Li2Ba3Ni2Sn8 (C2/m)

The starting structure is that of Li4Ba3Sn8 (C2/m), with the Li on one of its sites replaced by Ni.

VASP relaxed the atoms and the lattice in PBE, with PBE PAW potentials (Li_sv, Ni_pv, Sn_d, Ba_sv_GW), a 520 eV cutoff, Gaussian smearing of 0.1 eV and 4×4×4 k-points along the computed cell's own vectors. The spins are collinear and spin–orbit coupling is left out, so no moment has an orbital part. An atom's moment is the part within a sphere round it, so the atoms' moments needn't add up to the cell's.

Computing times, on virtual CPUs of a shared Intel Xeon server
Method | k-points | Work | Runs | Total CPU time
PBE (VASP) | 4×4×4 | 1 cell of 15 atoms, relaxed | 3 | 3.5 h
A total includes any relaxation, mostly from another method's geometry, and further runs for band edges, spin states, other properties or references, whose cells and meshes can differ.

The PBE formation energy is against the pure elements, each relaxed by the same method, and has no fitted corrections. In a test on known compounds, such values lay typically 0.05 eV per atom from measured enthalpies, and over 0.18 in one case of ten. It doesn't show whether the crystal is stable against other compounds.

The crystal is monoclinic (C2/m). Its 15-atom cell in POSCAR format:
Li2Ba3Ni2Sn8
1.0
8.9291 -3.4365 0.0261
8.9291 3.4365 0.0261
-0.9278 0 6.4795
Li Ni Sn Ba
2 2 8 3
Direct
0.7834 0.2166 0.5
0.2166 0.7834 0.5
0.7844 0.7844 0.8574
0.2156 0.2156 0.1426
0.4182 0.9266 0.8406
0.5818 0.0734 0.1594
0.9266 0.4182 0.8406
0.1351 0.1351 0.4429
0.8649 0.8649 0.5571
0.4683 0.4683 0.1908
0.5317 0.5317 0.8092
0.0734 0.5818 0.1594
0.3306 0.3306 0.659
0 0 0
0.6694 0.6694 0.341

Spin moments in μB, in the same order of atoms:
PBE: 0.00 0.00 0.00 0.00 0.00 0.00 0.00 0.00 0.00 0.00 0.00 0.00 0.00 0.00 0.00

Net spin moment of the 15-atom cell: PBE gives 0.00 μB
Formation energy: PBE gives −0.486 eV/atom
Volume: PBE gives 26.52 Å³ per atom

In PBE the state given has no atom with a moment of 0.1 μB or more, and no gap or one of under 0.1 eV. Its spins started with sizes of 1.5 μB on Ni. The crystal was first relaxed from a start with parallel spins, and one other pattern of signs was then tried at that geometry. That ended with much the same moments as the first. An order that wasn't tried may lie lower. The relaxation kept the symmetry of the atoms and their starting spins. Any distortions of under 0.02 Å were then averaged out.